Relaxed structures: Sn2SSe

In Sn2SSe at 0.5 GPa, every Sn atom was replaced by Cd or Pb. Each began in the structure of Sn2SSe, and the atoms and the lattice relaxed at 0.5 GPa within its symmetry.

Cd2SSe (R-3m), at 0.5 GPa, relaxed in PBEsol (Quantum ESPRESSO):
{"group": "R-3m", "cell": {"a": 3.881, "c": 19.055}, "sites": [["Cd", "6c", 0, 0, 0.2467], ["S", "3b", 0, 0, 0.5], ["Se", "3a", 0, 0, 0]]}
